Relaxed structures: PtPdSi2

Biaxial strain was applied to PtPdSi2 in the (010) plane. Positive strain is tensile. Indices refer to the conventional cell of the ordered crystal (Pmn21). The atoms and the rest of the lattice relaxed, so that the only stress is the imposed one.

PtPdSi2 (Pmn21), -1% biaxial strain in the (010) plane, relaxed in r2SCAN (VASP):
{"group": "Pmn2_1", "cell": {"a": 3.528, "b": 5.636, "c": 5.954}, "sites": [["Pd", "2a", 0, 0.2506, 0.6926], ["Pt", "2a", 0, 0.7489, 0.8075], ["Si", "2a", 0, 0.425, 0.0785], ["Si", "2a", 0, 0.9318, 0.4214]]}

PtPdSi2 (Pmn21), -1% biaxial strain in the (010) plane, relaxed in PBEsol (Quantum ESPRESSO):
{"group": "Pmn2_1", "cell": {"a": 3.52, "b": 5.603, "c": 5.906}, "sites": [["Pd", "2a", 0, 0.2539, 0.691], ["Pt", "2a", 0, 0.7522, 0.8092], ["Si", "2a", 0, 0.4255, 0.0804], ["Si", "2a", 0, 0.9312, 0.4194]]}

PtPdSi2 (Pmn21), -1% biaxial strain in the (010) plane, relaxed in LDA (VASP):
{"group": "Pmn2_1", "cell": {"a": 3.516, "b": 5.581, "c": 5.876}, "sites": [["Pd", "2a", 0, 0.2538, 0.691], ["Pt", "2a", 0, 0.7523, 0.8095], ["Si", "2a", 0, 0.4264, 0.0811], ["Si", "2a", 0, 0.9316, 0.4184]]}

PtPdSi2 (Pmn21), +1% biaxial strain in the (010) plane, relaxed in r2SCAN (VASP):
{"group": "Pmn2_1", "cell": {"a": 3.6, "b": 5.535, "c": 6.075}, "sites": [["Pd", "2a", 0, 0.2493, 0.6931], ["Pt", "2a", 0, 0.748, 0.8068], ["Si", "2a", 0, 0.4255, 0.0798], ["Si", "2a", 0, 0.9327, 0.4203]]}

PtPdSi2 (Pmn21), +1% biaxial strain in the (010) plane, relaxed in PBEsol (Quantum ESPRESSO):
{"group": "Pmn2_1", "cell": {"a": 3.591, "b": 5.497, "c": 6.025}, "sites": [["Pd", "2a", 0, 0.2524, 0.6911], ["Pt", "2a", 0, 0.7511, 0.8088], ["Si", "2a", 0, 0.4255, 0.0819], ["Si", "2a", 0, 0.9315, 0.4182]]}

PtPdSi2 (Pmn21), +1% biaxial strain in the (010) plane, relaxed in LDA (VASP):
{"group": "Pmn2_1", "cell": {"a": 3.587, "b": 5.475, "c": 5.994}, "sites": [["Pd", "2a", 0, 0.2522, 0.6912], ["Pt", "2a", 0, 0.7512, 0.8089], ["Si", "2a", 0, 0.4266, 0.0827], ["Si", "2a", 0, 0.932, 0.4172]]}

PtPdSi2 (Pmn21), +2% biaxial strain in the (010) plane, relaxed in r2SCAN (VASP):
{"group": "Pmn2_1", "cell": {"a": 3.635, "b": 5.496, "c": 6.135}, "sites": [["Pd", "2a", 0, 0.2487, 0.6936], ["Pt", "2a", 0, 0.7475, 0.8062], ["Si", "2a", 0, 0.4263, 0.0805], ["Si", "2a", 0, 0.9339, 0.4197]]}

PtPdSi2 (Pmn21), +2% biaxial strain in the (010) plane, relaxed in PBEsol (Quantum ESPRESSO):
{"group": "Pmn2_1", "cell": {"a": 3.627, "b": 5.455, "c": 6.085}, "sites": [["Pd", "2a", 0, 0.2517, 0.6914], ["Pt", "2a", 0, 0.7504, 0.8083], ["Si", "2a", 0, 0.4261, 0.0828], ["Si", "2a", 0, 0.9325, 0.4175]]}

PtPdSi2 (Pmn21), +2% biaxial strain in the (010) plane, relaxed in LDA (VASP):
{"group": "Pmn2_1", "cell": {"a": 3.623, "b": 5.433, "c": 6.054}, "sites": [["Pd", "2a", 0, 0.2515, 0.6916], ["Pt", "2a", 0, 0.7505, 0.8084], ["Si", "2a", 0, 0.4272, 0.0836], ["Si", "2a", 0, 0.933, 0.4165]]}

PtPdSi2 (Pmn21), +2% biaxial strain in the (010) plane, other dimensions held, relaxed in r2SCAN (VASP):
{"group": "Pmn2_1", "cell": {"a": 3.635, "b": 5.578, "c": 6.135}, "sites": [["Pd", "2a", 0, 0.2468, 0.6946], ["Pt", "2a", 0, 0.7453, 0.8053], ["Si", "2a", 0, 0.4271, 0.0801], ["Si", "2a", 0, 0.9354, 0.42]]}

PtPdSi2 (Pmn21), +2% biaxial strain in the (010) plane, other dimensions held, relaxed in PBEsol (Quantum ESPRESSO):
{"group": "Pmn2_1", "cell": {"a": 3.627, "b": 5.544, "c": 6.085}, "sites": [["Pd", "2a", 0, 0.2501, 0.6924], ["Pt", "2a", 0, 0.7487, 0.8073], ["Si", "2a", 0, 0.4273, 0.0823], ["Si", "2a", 0, 0.9342, 0.418]]}

PtPdSi2 (Pmn21), +2% biaxial strain in the (010) plane, other dimensions held, relaxed in LDA (VASP):
{"group": "Pmn2_1", "cell": {"a": 3.623, "b": 5.52, "c": 6.054}, "sites": [["Pd", "2a", 0, 0.25, 0.6926], ["Pt", "2a", 0, 0.7488, 0.8074], ["Si", "2a", 0, 0.4285, 0.0831], ["Si", "2a", 0, 0.9348, 0.4169]]}
